Crystal record: Lu12Fe2Pb3 (I4/mmm)

The starting structure is Materials Project mp-1211018.

VASP relaxed the atoms and the lattice in PBE, with PBE PAW potentials (Fe_pv, Lu_3, Pb_d), a 520 eV cutoff, Gaussian smearing of 0.1 eV and 4×4×4 k-points along the computed cell's own vectors. The spins are collinear and spin–orbit coupling is left out, so no moment has an orbital part. An atom's moment is the part within a sphere round it, so the atoms' moments needn't add up to the cell's. In a test, such moments on V to Ni lay typically 0.2 to 0.4 μB from measured ordered moments. In a test, a search of spin orders like the one below ended with antiparallel spins for three in four known antiferromagnets, and with parallel ones for seven in eight ferromagnets.

Computing times, on virtual CPUs of a shared Intel Xeon server
Method | k-points | Work | Runs | Total CPU time
PBE (VASP) | 4×4×4 | 1 cell of 17 atoms, relaxed | 3 | 3 h
A total includes any relaxation, mostly from another method's geometry, and further runs for band edges, spin states, other properties or references, whose cells and meshes can differ.

The PBE formation energy is against the pure elements, each relaxed by the same method, and has no fitted corrections. In a test on known compounds, such values lay typically 0.05 eV per atom from measured enthalpies, and over 0.18 in one case of ten. It doesn't show whether the crystal is stable against other compounds.

The crystal is tetragonal, I4/mmm (No. 139), with a = 9.511 Å, c = 9.815 Å. These and the sites are of the conventional cell, and the computed one has 17 atoms.

Element | Site | Position | Spin moment in PBE (μB)
Fe | 4e | 0, 0, 0.3872 | 0.86
Lu | 8h | 0.3057, 0.3057, 0 | −0.04
Lu | 16n | 0, 0.2451, 0.2159 | −0.02
Pb | 2a | 0, 0, 0 | 0.00
Pb | 4c | 0, 1/2, 0 | 0.00

Net spin moment of the 17-atom cell: PBE gives 1.30 μB
Formation energy: PBE gives −0.231 eV/atom
Volume: PBE gives 26.11 Å³ per atom

In PBE the state given has parallel spins, and no gap or one of under 0.1 eV. Its spins started with sizes of 3 μB on Fe. The crystal was first relaxed from a start with parallel spins, and one other pattern of signs was then tried at that geometry. The first state is the one given. The other had no atom with a moment of 0.1 μB or more, with a net moment of 0.00 μB for this cell, and lay 7 meV per atom of Fe above it. So small a difference leaves the true order open. The relaxation kept the symmetry of the atoms and their starting spins. Any distortions of under 0.02 Å were then averaged out.